CsRbSrS2O8 (R3m)

This crystal was built from Rb2SrSe2O8 (R-3m) by replacing 50% of the Rb by Cs in an ordered pattern, then replacing Se by S.

Structure relaxed by r2SCAN in our DFT code. Also run on that structure: the hybrid HSE06 (VASP). Relaxed separately: PBEsol (our DFT code).

Computing times, on virtual CPUs of a shared AMD EPYC server
Method | k-points | One run
r2SCAN (our DFT code) | 6×6×6 | 72 s on 1 CPU
PBEsol (our DFT code) | 6×6×6 | 46 s on 1 CPU
r2SCAN+D3(BJ) (our DFT code) | 6×6×6 | 40 s on 1 CPU
TASK (VASP) | 6×6×6 | not given
HSE06 (VASP) | 3×3×3 | not given
HISS (our DFT code) | 3×3×3 | 57 s on 1 CPU
HSE06+BSE (VASP) | 4×4×4 | not given
One run is the wall time to compute the 13-atom cell from scratch, at fixed geometry with those k-points, plus any analysis of its bands, orbitals and charges, which differs between methods. The time of a method with +BSE in its name includes its semilocal bands and screening, but not the run whose gap it borrows.

The formation energy's elemental references include the S8 molecule.

The crystal is trigonal (R3m). Its primitive cell in POSCAR format:
CsRbSrS2O8
1.0
-5.6121 0 0
2.806 -4.8602 0
2.806 1.6201 7.5656
O S Cs Rb Sr
8 2 1 1 1
Direct
0.6593 0.3296 0.9889
0.3437 0.6719 0.0156
0.0255 0.7291 0.7546
0.9777 0.2725 0.2502
0.0255 0.2964 0.7546
0.9777 0.7052 0.2502
0.4582 0.7291 0.7546
0.545 0.2725 0.2502
0.7889 0.3944 0.1833
0.2139 0.6069 0.8208
0.3978 0.1989 0.5967
0.5869 0.7935 0.3804
0 0 0

At 0 K, r2SCAN finds it unstable, with imaginary vibration at the zone centre (down to 50i cm⁻¹).

Band gap (eV): r2SCAN gives 6.51, HSE06 gives 7.59, PBEsol gives 5.70
Formation energy (eV/atom): r2SCAN gives −2.210, PBEsol gives −2.123
Volume per atom (Å³): r2SCAN gives 15.87, PBEsol gives 15.68
Harmonic-mean electron mass (m_e): r2SCAN gives 0.480, PBEsol gives 0.466
Mean electronic permittivity: r2SCAN gives 2.53, PBEsol gives 2.69

In r2SCAN the gap is direct; the valence edge is mainly O p. Local-orbital LDA in the program SIESTA disagrees on the volume per atom, giving 14.48 Å³. Excitons were added by the Bethe-Salpeter equation (HSE06+BSE, in VASP), on PBEsol bands moved rigidly to the gap of HSE06. In tests, such excitons' binding energies lay up to 35% above those of published calculations. The ions are held still. In a polar crystal their screening weakens the real binding, at times severalfold if it is well under 1 eV. The equation's k-mesh and limited bands can put its refractive index 5% off, or 10% near the absorption edge. HSE06's gap is often 1 to 3 eV too narrow in a wide-gap crystal, and about 1 eV in a thin film, which puts the excitons too low by as much, and an index up to 15% too high. In HSE06+BSE, the lowest direct exciton's binding energy is 1.10 eV and the mean refractive index at 589 nm is 1.69. The binding energy counts from the smallest direct gap, and that exciton is dark or weak.